Relaxed structures: In3GaS4

In In3GaS4, one S atom in 16 (site 1 of 4) was replaced by As, Se or Te. All runs used one cell of 32 atoms, in which the atoms and the lattice relaxed.

In3GaS4 (P2/m), relaxed in r2SCAN:
{"group": "P2/m", "cell": {"a": 4.78, "b": 3.875, "c": 20.765, "beta": 90.77}, "sites": [["Ga", "2n", 0.3788, 0.5, 0.1867], ["In", "2m", 0.1164, 0, 0.9388], ["In", "2m", 0.1222, 0, 0.4394], ["In", "2n", 0.3847, 0.5, 0.6966], ["S", "2m", 0.0514, 0, 0.6758], ["S", "2m", 0.0925, 0, 0.1726], ["S", "2n", 0.4471, 0.5, 0.918], ["S", "2n", 0.4549, 0.5, 0.4193]]}

In3GaS4 (P2/m), relaxed in PBEsol (doubtful: it relaxed to a cell whose proportions differ from the given one's by over 8%):
{"group": "P2/m", "cell": {"a": 4.408, "b": 3.865, "c": 20.869, "beta": 90.32}, "sites": [["Ga", "2n", 0.3679, 0.5, 0.187], ["In", "2m", 0.1159, 0, 0.9388], ["In", "2m", 0.1186, 0, 0.4389], ["In", "2n", 0.3876, 0.5, 0.6969], ["S", "2m", 0.0137, 0, 0.6784], ["S", "2m", 0.05, 0, 0.1758], ["S", "2n", 0.4844, 0.5, 0.9202], ["S", "2n", 0.4907, 0.5, 0.4215]]}

As substituting for S (site 1 of 4) in In3GaS4 (P2/m), 1 in 16, relaxed in r2SCAN:
32
Lattice="-4.6365 -3.9073 -0.0488 4.6365 -3.9073 0.0488 0.2109 -3.9073 20.9459" pbc="T T T"
In -4.108 -3.908 1.234
In 0.528 -3.907 1.282
S -2.533 -5.861 1.68
S 2.107 -5.861 1.699
S -0.395 -7.82 3.607
S -0.395 -3.902 3.607
Ga -1.734 -5.861 3.882
Ga 2.843 -5.861 3.92
In -2.808 -5.861 6.32
In 1.817 -5.861 6.377
S 0.199 -7.848 6.755
S 0.199 -3.874 6.755
S -2.067 -5.861 8.764
As 2.444 -5.861 8.962
In -0.457 -7.78 9.189
In -0.457 -3.941 9.189
In 0.745 -7.803 11.753
In 0.745 -3.919 11.753
S -2.298 -5.861 12.111
S 2.346 -5.861 12.205
S -0.001 -7.81 14.168
S -0.001 -3.912 14.168
In -1.598 -5.861 14.574
In 3.055 -5.861 14.651
Ga -2.696 -5.861 17.003
Ga 1.943 -5.861 17.064
S 0.581 -7.814 17.32
S 0.581 -3.908 17.32
S -1.909 -5.861 19.198
S 2.727 -5.861 19.259
In -0.332 -7.813 19.658
In 4.304 -7.816 19.707

As substituting for S (site 1 of 4) in In3GaS4 (P2/m), 1 in 16, relaxed in PBEsol (doubtful: it relaxed to a cell whose proportions differ from the given one's by over 8%):
32
Lattice="-4.2436 -3.8815 -0.0154 4.2436 -3.8815 0.0154 0.0399 -3.8815 21.158" pbc="T T T"
In -3.787 -3.88 1.288
In 0.456 -3.883 1.303
S -2.153 -5.822 1.663
S 2.09 -5.822 1.676
S -0.175 -7.769 3.717
S -0.175 -3.875 3.717
Ga -1.548 -5.822 3.925
Ga 2.616 -5.822 3.964
In -2.56 -5.822 6.362
In 1.738 -5.822 6.473
S -0.014 -7.786 6.718
S -0.014 -3.859 6.718
S -2.095 -5.822 8.866
As 2.033 -5.822 9.141
In -0.338 -7.695 9.211
In -0.339 -3.949 9.211
In 0.47 -7.772 11.923
In 0.47 -3.873 11.923
S -2.082 -5.822 12.22
S 2.177 -5.822 12.231
S 0.025 -7.759 14.399
S 0.025 -3.886 14.399
In -1.652 -5.822 14.752
In 2.588 -5.822 14.763
Ga -2.652 -5.822 17.206
Ga 1.598 -5.822 17.22
S 0.195 -7.761 17.431
S 0.195 -3.884 17.431
S -2.055 -5.822 19.46
S 2.192 -5.822 19.475
In -0.415 -7.762 19.861
In 3.828 -7.764 19.876

Se substituting for S (site 1 of 4) in In3GaS4 (P2/m), 1 in 16, relaxed in r2SCAN:
32
Lattice="-4.7982 -3.8853 -0.0377 4.7982 -3.8853 0.0377 0.1633 -3.8853 20.8048" pbc="T T T"
In -4.236 -3.886 1.232
In 0.562 -3.884 1.27
S -2.659 -5.828 1.685
S 2.145 -5.828 1.7
S -0.438 -7.771 3.57
S -0.438 -3.885 3.57
Ga -1.803 -5.828 3.86
Ga 2.995 -5.828 3.872
In -2.898 -5.828 6.29
In 1.851 -5.828 6.264
S 0.29 -7.786 6.731
S 0.29 -3.87 6.731
S -2.09 -5.828 8.7
Se 2.608 -5.828 8.795
In -0.466 -7.734 9.142
In -0.466 -3.922 9.142
In 0.69 -7.767 11.688
In 0.69 -3.889 11.688
S -2.522 -5.828 12.071
S 2.283 -5.828 12.133
S -0.138 -7.769 14.07
S -0.138 -3.887 14.07
In -1.727 -5.828 14.481
In 3.079 -5.828 14.536
Ga -2.837 -5.828 16.901
Ga 1.961 -5.828 16.948
S 0.598 -7.771 17.226
S 0.598 -3.885 17.226
S -1.981 -5.828 19.075
S 2.815 -5.828 19.122
In -0.404 -7.77 19.524
In 4.395 -7.771 19.562

Se substituting for S (site 1 of 4) in In3GaS4 (P2/m), 1 in 16, relaxed in PBEsol (doubtful: it relaxed to a cell whose proportions differ from the given one's by over 8%):
32
Lattice="-4.4262 -3.8757 -0.0172 4.4262 -3.8757 0.0172 0.0608 -3.8757 20.9052" pbc="T T T"
In -3.91 -3.876 1.256
In 0.517 -3.875 1.273
S -2.292 -5.814 1.655
S 2.139 -5.814 1.651
S -0.23 -7.752 3.656
S -0.23 -3.876 3.656
Ga -1.631 -5.814 3.896
Ga 2.802 -5.814 3.884
In -2.695 -5.814 6.325
In 1.694 -5.814 6.276
S 0.072 -7.764 6.706
S 0.072 -3.863 6.706
S -2.125 -5.814 8.796
Se 2.226 -5.814 8.86
In -0.439 -7.702 9.177
In -0.439 -3.925 9.177
In 0.565 -7.754 11.757
In 0.565 -3.873 11.757
S -2.221 -5.814 12.1
S 2.207 -5.814 12.129
S -0.023 -7.751 14.201
S -0.023 -3.876 14.201
In -1.665 -5.814 14.571
In 2.762 -5.814 14.596
Ga -2.744 -5.814 16.99
Ga 1.682 -5.814 17.011
S 0.285 -7.752 17.241
S 0.285 -3.876 17.241
S -2.081 -5.814 19.228
S 2.345 -5.814 19.25
In -0.462 -7.751 19.622
In 3.964 -7.752 19.64

Te substituting for S (site 1 of 4) in In3GaS4 (P2/m), 1 in 16, relaxed in r2SCAN:
32
Lattice="-4.8686 -3.9034 -0.0455 4.8686 -3.9034 0.0455 0.1991 -3.9034 20.8538" pbc="T T T"
In -4.31 -3.906 1.219
In 0.559 -3.901 1.264
S -2.744 -5.855 1.685
S 2.137 -5.855 1.666
S -0.495 -7.808 3.543
S -0.495 -3.902 3.543
Ga -1.852 -5.855 3.848
Ga 3.01 -5.855 3.82
In 1.819 -5.855 6.171
In -2.915 -5.855 6.301
S 0.315 -7.848 6.721
S 0.315 -3.862 6.721
S -2.038 -5.855 8.699
Te 2.609 -5.855 8.862
In -0.359 -7.703 9.17
In -0.359 -4.008 9.17
In 0.722 -7.801 11.763
In 0.722 -3.909 11.763
S -2.566 -5.855 12.123
S 2.313 -5.855 12.227
S -0.149 -7.803 14.129
S -0.149 -3.907 14.129
In -1.732 -5.855 14.521
In 3.157 -5.855 14.608
Ga -2.833 -5.855 16.946
Ga 2.036 -5.855 17.016
S 0.683 -7.807 17.29
S 0.683 -3.903 17.29
S -1.939 -5.855 19.103
S 2.925 -5.855 19.174
In -0.375 -7.805 19.564
In 4.494 -7.809 19.61

Te substituting for S (site 1 of 4) in In3GaS4 (P2/m), 1 in 16, relaxed in PBEsol (doubtful: it relaxed to a cell whose proportions differ from the given one's by over 8%):
32
Lattice="-4.4986 -3.8909 -0.0225 4.4986 -3.8909 0.0225 0.0845 -3.8909 20.9382" pbc="T T T"
In -3.969 -3.891 1.237
In 0.529 -3.891 1.26
S 2.146 -5.836 1.613
S -2.368 -5.836 1.652
S -0.276 -7.782 3.627
S -0.276 -3.891 3.627
Ga 2.839 -5.836 3.829
Ga -1.675 -5.836 3.885
In 1.652 -5.836 6.162
In -2.738 -5.836 6.328
S 0.092 -7.811 6.696
S 0.092 -3.862 6.696
S -2.096 -5.836 8.794
Te 2.274 -5.836 8.895
In -0.333 -7.644 9.203
In -0.333 -4.028 9.203
In 0.587 -7.791 11.826
In 0.587 -3.882 11.826
S -2.271 -5.836 12.152
S 2.233 -5.836 12.194
S -0.039 -7.781 14.256
S -0.039 -3.892 14.256
In -1.672 -5.836 14.612
In 2.833 -5.836 14.649
Ga -2.767 -5.836 17.026
Ga 1.729 -5.836 17.058
S 0.342 -7.782 17.291
S 0.342 -3.891 17.291
S -2.069 -5.836 19.251
S 2.428 -5.836 19.285
In -0.463 -7.781 19.654
In 4.035 -7.782 19.677
